Orthorhombic Ta2NbN3 from first principles

The starting structure is that of TaN (P-62m), with 1/3 of the Ta replaced by Nb in one ordered arrangement.

We optimised the atoms and lattice with plane-wave LDA in Quantum ESPRESSO, keeping the symmetry. For comparison we relaxed it with the machine-learned potential MACE-MPA-0.

Computing times, on virtual CPUs of a shared server
Method | k-points | One run
LDA (Quantum ESPRESSO) | 7×7×7 | 3 min on 8 CPUs
MACE-MPA-0 | n/a | under 1 s on 1 CPU
One run is the wall time to compute the 12-atom cell from scratch, at fixed geometry with those k-points, plus any analysis of its bands, orbitals and charges, which differs between methods.

The density of states is a broadened average over interpolated bands, and can be 20% or more from the value at the Fermi level itself.

Property | LDA | MACE-MPA-0
Formation energy (eV/atom) | −1.573 | −1.016
Volume per atom (Å³) | 11.03 | 11.36
Density of states within 0.4 eV of E_F (states/eV per atom) | 0.11 | n/a

It has no band gap in LDA, and the states at the Fermi level are mainly Ta d and Nb d.

At 0 K, MACE-MPA-0 finds a vibration that is very soft or unstable.

The crystal is orthorhombic (Ima2). Its primitive cell in fractional coordinates:
a, b, c = 5.904, 5.904, 5.904 Å; α, β, γ = 121.72°, 81.72°, 128.2°
N 0.108 0.608 0.5
N 0.5 0.6983 0.8063
N 0.8921 0.1983 0.6984
N 0.108 0.108 0
N 0.5 0.1937 0.3016
N 0.8921 0.6937 0.1937
Nb 0.8316 0.7491 0.5826
Nb 0.1665 0.2491 0.4174
Ta 0.5001 0.0001 0.5
Ta 0.8349 0.2508 0.0842
Ta 0.1666 0.7508 0.9158
Ta 0.5001 0.5001 0